Tetragonal K2VNbO6 from first principles

This crystal was modelled from K2TaNbO6 (P4/mmm; itself made from KNbO3 by substitution) by replacing Ta by V.

We optimised the atoms and lattice with plane-wave PBEsol in Quantum ESPRESSO, keeping the symmetry. For comparison we relaxed it with the machine-learned potential SevenNet-0.

Computing times, on virtual CPUs of a shared server
Method | k-points | One run
PBEsol (Quantum ESPRESSO) | 8×8×4 | 2.4 min on 8 CPUs
SevenNet-0 | n/a | under 1 s on 1 CPU
One run is the wall time to compute the 10-atom cell from scratch, at fixed geometry with those k-points, plus any analysis of its bands, orbitals and charges, which differs between methods.

A machine-learned potential finds that this structure, once disturbed, distorts and gains at least 98 meV per atom.

Method | Band gap (eV) | Formation energy (eV/atom) | Volume per atom (Å³) | Bulk modulus (GPa)
PBEsol | 0.11 | −2.382 | 11.77 | n/a
SevenNet-0 | n/a | n/a | 12.49 | 172

At 0 K, SevenNet-0 finds it unstable, with imaginary vibration at the zone centre (down to 495i cm⁻¹).

{"space_group": "P4/mmm (No. 123)", "abc_angstrom": [3.9, 3.9, 7.734], "angles": [90, 90, 90], "sites": [["O", "2f", 0, 0.5, 0], ["O", "2h", 0.5, 0.5, 0.2595], ["O", "2e", 0, 0.5, 0.5], ["K", "2g", 0, 0, 0.2614], ["Nb", "1c", 0.5, 0.5, 0], ["V", "1d", 0.5, 0.5, 0.5]]}

Nb has 6 O at 1.95 to 2.01 Å; V has 6 O at 1.86 to 1.95 Å.